Relaxed structures: LaIn2

In LaIn2, every In atom was replaced by Ga, Cd or Sn. Each began in the structure of LaIn2, and the atoms and the lattice relaxed within its symmetry.

LaIn2 (Fd-3m), relaxed in r2SCAN (our DFT code):
{"group": "Fd-3m", "origin": 2, "cell": {"a": 8.684}, "sites": [["In", "16d", 0, 0, 0.5], ["La", "8a", 0.125, 0.125, 0.125]]}

LaIn2 (Fd-3m), relaxed in PBEsol (our DFT code):
{"group": "Fd-3m", "origin": 2, "cell": {"a": 8.575}, "sites": [["In", "16d", 0, 0, 0.5], ["La", "8a", 0.125, 0.125, 0.125]]}

LaIn2 (Fd-3m), relaxed in AM05 (VASP):
{"group": "Fd-3m", "origin": 2, "cell": {"a": 8.582}, "sites": [["In", "16d", 0, 0, 0.5], ["La", "8a", 0.125, 0.125, 0.125]]}

LaIn2 (Fd-3m), relaxed in OFR2 (VASP):
{"group": "Fd-3m", "origin": 2, "cell": {"a": 8.598}, "sites": [["In", "16d", 0, 0, 0.5], ["La", "8a", 0.125, 0.125, 0.125]]}

LaIn2 (Fd-3m), relaxed in r2SCAN+SOC (our DFT code):
{"group": "Fd-3m", "origin": 2, "cell": {"a": 8.68}, "sites": [["In", "16d", 0, 0, 0.5], ["La", "8a", 0.125, 0.125, 0.125]]}

LaIn2 (Fd-3m), relaxed in HSE06 (our DFT code):
{"group": "Fd-3m", "origin": 2, "cell": {"a": 8.686}, "sites": [["In", "16d", 0, 0, 0.5], ["La", "8a", 0.125, 0.125, 0.125]]}

LaIn2 (Fd-3m), relaxed in optB88-vdW (SIESTA):
{"group": "Fd-3m", "origin": 2, "cell": {"a": 8.744}, "sites": [["In", "16d", 0, 0, 0.5], ["La", "8a", 0.125, 0.125, 0.125]]}

LaGa2 (Fd-3m), relaxed in AM05 (VASP):
{"group": "Fd-3m", "origin": 2, "cell": {"a": 7.949}, "sites": [["Ga", "16d", 0, 0, 0.5], ["La", "8a", 0.125, 0.125, 0.125]]}

LaGa2 (Fd-3m), relaxed in r2SCAN+SOC (our DFT code):
{"group": "Fd-3m", "origin": 2, "cell": {"a": 8.038}, "sites": [["Ga", "16d", 0, 0, 0.5], ["La", "8a", 0.125, 0.125, 0.125]]}

LaGa2 (Fd-3m), relaxed in optB88-vdW (SIESTA):
{"group": "Fd-3m", "origin": 2, "cell": {"a": 8.121}, "sites": [["Ga", "16d", 0, 0, 0.5], ["La", "8a", 0.125, 0.125, 0.125]]}

LaCd2 (Fd-3m), relaxed in PBEsol (our DFT code):
{"group": "Fd-3m", "origin": 2, "cell": {"a": 8.425}, "sites": [["Cd", "16d", 0, 0, 0.5], ["La", "8a", 0.125, 0.125, 0.125]]}

LaCd2 (Fd-3m), relaxed in AM05 (VASP):
{"group": "Fd-3m", "origin": 2, "cell": {"a": 8.447}, "sites": [["Cd", "16d", 0, 0, 0.5], ["La", "8a", 0.125, 0.125, 0.125]]}

LaCd2 (Fd-3m), relaxed in OFR2 (VASP):
{"group": "Fd-3m", "origin": 2, "cell": {"a": 8.445}, "sites": [["Cd", "16d", 0, 0, 0.5], ["La", "8a", 0.125, 0.125, 0.125]]}

LaCd2 (Fd-3m), relaxed in r2SCAN+SOC (our DFT code):
{"group": "Fd-3m", "origin": 2, "cell": {"a": 8.547}, "sites": [["Cd", "16d", 0, 0, 0.5], ["La", "8a", 0.125, 0.125, 0.125]]}

LaCd2 (Fd-3m), relaxed in HSE06 (our DFT code):
{"group": "Fd-3m", "origin": 2, "cell": {"a": 8.592}, "sites": [["Cd", "16d", 0, 0, 0.5], ["La", "8a", 0.125, 0.125, 0.125]]}

LaCd2 (Fd-3m), relaxed in optB88-vdW (SIESTA):
{"group": "Fd-3m", "origin": 2, "cell": {"a": 8.533}, "sites": [["Cd", "16d", 0, 0, 0.5], ["La", "8a", 0.125, 0.125, 0.125]]}

LaSn2 (Fd-3m), unstable to distortion according to a learned potential, relaxed in PBEsol (our DFT code):
{"group": "Fd-3m", "origin": 2, "cell": {"a": 8.72}, "sites": [["La", "8a", 0.125, 0.125, 0.125], ["Sn", "16d", 0, 0, 0.5]]}

LaSn2 (Fd-3m), unstable to distortion according to a learned potential, relaxed in AM05 (VASP):
{"group": "Fd-3m", "origin": 2, "cell": {"a": 8.717}, "sites": [["La", "8a", 0.125, 0.125, 0.125], ["Sn", "16d", 0, 0, 0.5]]}

LaSn2 (Fd-3m), unstable to distortion according to a learned potential, relaxed in r2SCAN+SOC (our DFT code):
{"group": "Fd-3m", "origin": 2, "cell": {"a": 8.829}, "sites": [["La", "8a", 0.125, 0.125, 0.125], ["Sn", "16d", 0, 0, 0.5]]}

LaSn2 (Fd-3m), unstable to distortion according to a learned potential, relaxed in HSE06 (our DFT code):
{"group": "Fd-3m", "origin": 2, "cell": {"a": 8.816}, "sites": [["La", "8a", 0.125, 0.125, 0.125], ["Sn", "16d", 0, 0, 0.5]]}

LaSn2 (Fd-3m), unstable to distortion according to a learned potential, relaxed in optB88-vdW (SIESTA):
{"group": "Fd-3m", "origin": 2, "cell": {"a": 8.948}, "sites": [["La", "8a", 0.125, 0.125, 0.125], ["Sn", "16d", 0, 0, 0.5]]}

LaSn2 (Fd-3m), held on the lattice of LaIn2, relaxed in r2SCAN (our DFT code):
{"group": "Fd-3m", "origin": 2, "cell": {"a": 8.684}, "sites": [["La", "8a", 0.125, 0.125, 0.125], ["Sn", "16d", 0, 0, 0.5]]}

LaSn2 (Fd-3m), held on the lattice of LaIn2, relaxed in PBEsol (our DFT code):
{"group": "Fd-3m", "origin": 2, "cell": {"a": 8.575}, "sites": [["La", "8a", 0.125, 0.125, 0.125], ["Sn", "16d", 0, 0, 0.5]]}

LaSn2 (Fd-3m), held on the lattice of LaIn2, relaxed in AM05 (VASP):
{"group": "Fd-3m", "origin": 2, "cell": {"a": 8.582}, "sites": [["La", "8a", 0.125, 0.125, 0.125], ["Sn", "16d", 0, 0, 0.5]]}

LaSn2 (Fd-3m), held on the lattice of LaIn2, relaxed in r2SCAN+SOC (our DFT code):
{"group": "Fd-3m", "origin": 2, "cell": {"a": 8.68}, "sites": [["La", "8a", 0.125, 0.125, 0.125], ["Sn", "16d", 0, 0, 0.5]]}

LaSn2 (Fd-3m), held on the lattice of LaIn2, relaxed in HSE06 (our DFT code):
{"group": "Fd-3m", "origin": 2, "cell": {"a": 8.686}, "sites": [["La", "8a", 0.125, 0.125, 0.125], ["Sn", "16d", 0, 0, 0.5]]}

LaSn2 (Fd-3m), held on the lattice of LaIn2, relaxed in optB88-vdW (SIESTA):
{"group": "Fd-3m", "origin": 2, "cell": {"a": 8.744}, "sites": [["La", "8a", 0.125, 0.125, 0.125], ["Sn", "16d", 0, 0, 0.5]]}
